Relaxed structures: Ba2GeBi2

Films of Ba2GeBi2 with (010) faces were cut to different thicknesses. Each has the bulk's composition, and bare surfaces. Indices refer to the conventional cell of the ordered crystal (C2/m). The in-plane lattice was held at the bulk's, and all atoms relaxed.

The (010) surface of Ba2GeBi2 (C2/m), 4.6 Å film, relaxed in r2SCAN:
20
Lattice="13.3196 0.0364 0 -4.8333 12.1489 0 0 0 15.2889" pbc="T T F"
Bi -0.976 5.494 5.963
Bi 9.462 6.692 5.963
Ba 6.406 4.728 6.5
Ba 2.08 7.457 6.5
Ba 0.461 2.053 6.651
Ba 8.025 10.132 6.651
Ge 10.602 0.963 6.817
Ge -2.116 11.222 6.817
Bi 2.835 4.323 7.563
Bi 5.652 7.863 7.563
Bi 8.068 1.788 7.726
Bi 0.418 10.397 7.726
Ge 0.301 5.148 8.472
Ge 8.186 7.038 8.472
Ba 10.442 4.058 8.638
Ba -1.956 8.127 8.638
Ba 4.497 1.382 8.789
Ba 3.99 10.803 8.789
Bi 11.879 0.617 9.326
Bi -3.392 11.568 9.326

The (010) surface of Ba2GeBi2 (C2/m), 4.6 Å film, relaxed in PBEsol:
20
Lattice="13.1004 -0.0145 0 -4.7994 11.8813 0 0 0 15.2889" pbc="T T F"
Bi -0.972 5.348 5.96
Bi 9.273 6.519 5.96
Ba 6.301 4.548 6.448
Ba 2 7.319 6.448
Ba 0.457 1.982 6.671
Ba 7.844 9.885 6.671
Ge 10.423 0.887 6.817
Ge -2.122 10.98 6.817
Bi 2.797 4.252 7.54
Bi 5.504 7.615 7.54
Bi 7.904 1.674 7.749
Bi 0.397 10.193 7.749
Ge 0.278 5.039 8.472
Ge 8.023 6.828 8.472
Ba 10.243 3.944 8.618
Ba -1.942 7.923 8.618
Ba 4.4 1.378 8.84
Ba 3.901 10.488 8.84
Bi 11.672 0.578 9.329
Bi -3.371 11.289 9.329

The (010) surface of Ba2GeBi2 (C2/m), 6.9 Å film, relaxed in r2SCAN:
30
Lattice="13.3196 0.0364 0 -4.8333 12.1489 0 0 0 17.5778" pbc="T T F"
Ge 10.56 1.716 6.34
Ge -2.074 10.47 6.34
Bi -0.67 5.204 6.428
Bi 9.156 6.981 6.428
Bi 7.906 1.913 6.513
Bi 0.581 10.272 6.513
Ba 6.256 5.025 6.607
Ba 2.23 7.16 6.607
Ba 0.797 2.175 6.69
Ba 7.69 10.01 6.69
Bi 11.557 0.737 8.789
Ba 4.974 0.773 8.789
Bi 3.298 3.966 8.789
Ba 10.126 4.205 8.789
Ge 0.723 5.345 8.789
Ge 7.763 6.84 8.789
Ba -1.64 7.981 8.789
Bi 5.188 8.219 8.789
Bi -3.071 11.449 8.789
Ba 3.513 11.412 8.789
Ba 0.797 2.175 10.888
Ba 7.69 10.01 10.888
Ba 6.256 5.025 10.971
Ba 2.23 7.16 10.971
Bi 7.906 1.913 11.064
Bi -0.67 5.204 11.15
Bi 9.156 6.981 11.15
Bi 0.581 10.272 11.064
Ge 10.56 1.716 11.238
Ge -2.074 10.47 11.238

The (010) surface of Ba2GeBi2 (C2/m), 6.9 Å film, relaxed in PBEsol:
30
Lattice="13.1004 -0.0145 0 -4.7994 11.8813 0 0 0 17.5778" pbc="T T F"
Ge 10.476 1.767 6.332
Ge -2.175 10.1 6.332
Bi -0.807 5.001 6.431
Bi 9.108 6.866 6.431
Bi 7.784 1.86 6.524
Bi 0.517 10.007 6.524
Ba 6.154 4.949 6.64
Ba 2.147 6.918 6.64
Ba 0.827 2.071 6.704
Ba 7.474 9.796 6.704
Bi 11.402 0.725 8.789
Ba 4.91 0.758 8.789
Bi 3.233 3.909 8.789
Ba 9.839 4.067 8.789
Ge 0.58 5.134 8.789
Ge 7.721 6.733 8.789
Ba -1.538 7.8 8.789
Bi 5.068 7.957 8.789
Bi -3.101 11.142 8.789
Ba 3.391 11.109 8.789
Ba 0.827 2.071 10.874
Ba 6.154 4.949 10.938
Ba 2.147 6.918 10.938
Ba 7.474 9.796 10.874
Bi 7.784 1.86 11.053
Bi -0.807 5.001 11.147
Bi 9.108 6.866 11.147
Bi 0.517 10.007 11.053
Ge 10.476 1.767 11.246
Ge -2.175 10.1 11.246

The (010) surface of Ba2GeBi2 (C2/m), 9.2 Å film, relaxed in r2SCAN:
40
Lattice="13.3196 0.0364 0 -4.8333 12.1489 0 0 0 19.8666" pbc="T T F"
Ge 10.526 1.17 6.42
Bi 7.925 1.703 6.356
Ba 6.249 4.893 6.408
Bi -0.675 5.258 6.415
Bi 9.162 6.927 6.415
Ba 2.237 7.292 6.408
Bi 0.561 10.482 6.356
Ge -2.039 11.016 6.42
Ba 0.848 2.194 6.708
Ba 7.638 9.991 6.708
Bi 3.354 3.976 8.386
Bi 5.132 8.21 8.386
Ba 9.931 4.022 8.618
Ge 0.918 5.428 8.617
Ge 7.568 6.757 8.617
Ba -1.444 8.164 8.618
Ba 4.985 0.896 8.869
Ba 3.501 11.289 8.869
Bi 11.597 0.841 8.964
Bi -3.11 11.344 8.964
Bi -0.694 5.269 10.902
Bi 9.18 6.916 10.902
Ba 5.918 5.215 10.997
Ba 2.569 6.971 10.997
Ge 9.985 0.683 11.25
Ba 0.972 2.089 11.248
Ba 7.514 10.096 11.248
Ge -1.498 11.503 11.25
Bi 7.549 2.135 11.481
Bi 0.938 10.05 11.481
Ba 10.055 3.917 13.158
Ba -1.568 8.268 13.158
Ge 0.377 4.941 13.447
Ge 8.109 7.244 13.447
Bi 11.578 0.853 13.451
Ba 4.654 1.217 13.458
Bi 2.978 4.408 13.511
Bi 5.508 7.777 13.511
Ba 3.832 10.968 13.458
Bi -3.092 11.333 13.451

The (010) surface of Ba2GeBi2 (C2/m), 9.2 Å film, relaxed in PBEsol:
40
Lattice="13.1004 -0.0145 0 -4.7994 11.8813 0 0 0 19.8666" pbc="T T F"
Ge 10.397 1.429 6.362
Ge -2.096 10.438 6.362
Bi 7.731 1.661 6.457
Ba 6.153 4.824 6.492
Bi -0.863 5.127 6.512
Bi 9.164 6.74 6.512
Ba 2.148 7.043 6.492
Bi 0.57 10.206 6.457
Ba 0.785 2.167 6.652
Ba 7.516 9.7 6.652
Bi 3.269 3.904 8.391
Bi 5.032 7.962 8.391
Ge 0.771 5.256 8.689
Ge 7.53 6.611 8.689
Ba 9.695 3.837 8.823
Ba -1.394 8.029 8.823
Bi 11.479 0.738 8.85
Ba 4.882 0.85 8.872
Ba 3.419 11.017 8.872
Bi -3.178 11.129 8.85
Ba 1.006 2.089 11.043
Ba 5.819 5.076 10.995
Bi -0.779 5.188 11.017
Bi 9.08 6.679 11.017
Ba 2.482 6.79 10.995
Ba 7.295 9.778 11.043
Ge 9.93 0.67 11.177
Ge -1.629 11.197 11.177
Bi 7.432 2.022 11.475
Bi 0.869 9.845 11.475
Ba 9.916 3.759 13.215
Ba -1.615 8.107 13.215
Bi 11.564 0.799 13.355
Ba 4.548 1.102 13.375
Bi 2.969 4.265 13.41
Bi 5.332 7.602 13.41
Ba 3.753 10.765 13.375
Bi -3.263 11.067 13.355
Ge 0.303 4.497 13.504
Ge 7.998 7.37 13.504
